Computed properties of WMoO6 (Cmcm)

WMoO6 was derived from WMoO6 (Pmm2; itself made from WO3 by substitution) by rearranging the Mo and W atoms into a pattern of space group Cmcm.

How was it computed?
We optimised the atoms and lattice with plane-wave PBE in VASP, keeping the symmetry. We then ran the hybrid HSE06@PBE (GPAW) and r2SCAN (VASP) on the result. For comparison we relaxed it with the machine-learned potential PET-OMat-S.

Computing times, on virtual CPUs of a shared server
Method | k-points | One run
PBE (VASP) | 5×5×3 | not given
r2SCAN (VASP) | 5×5×3 | not given
HSE06@PBE (GPAW) | 3×3×2 | 5.1 min on 8 CPUs
PET-OMat-S | n/a | under 1 s on 1 CPU
One run is the wall time to compute the 16-atom cell from scratch, at fixed geometry with those k-points, plus any analysis of its bands, orbitals and charges, which differs between methods.

Spin-orbit coupling is left out of the properties listed below, though the crystal holds W.

Where are the atoms?
data_WMoO6
_symmetry_space_group_name_H-M 'Cmcm'
_symmetry_Int_Tables_number 63
_cell_length_a 7.577
_cell_length_b 8.103
_cell_length_c 7.533
_cell_angle_alpha 90
_cell_angle_beta 90
_cell_angle_gamma 90
loop_
_atom_site_label
_atom_site_fract_x
_atom_site_fract_y
_atom_site_fract_z
O1 0.2523 0.2569 0.25
O2 0 0.0024 0.25
O3 0 0.5038 0.25
O4 0 0.2477 0.0011
Mo1 0 0.2108 0.75
W1 0 0.2877 0.25

Mo has 6 O at 1.73 to 2.31 Å; W has 6 O at 1.75 to 2.31 Å.

What is known of its stability?
At 0 K, PBE finds it unstable, with imaginary vibration at the zone centre (down to 215i cm⁻¹). In PBE another ordering, of space group Pmm2, lies 3 meV/atom lower.

What does the calculation predict?
Property | Method and value
Band gap (eV) | PBE gives 0.32, HSE06@PBE gives 1.49, r2SCAN gives 0.50
Formation energy (eV/atom) | PBE gives −2.052
Volume per atom (Å³) | PBE gives 14.45, PET-OMat-S gives 14.34

In PBE the gap is direct in this ordered cell; the valence edge is mainly O p; the conduction edge is mainly Mo d and W d.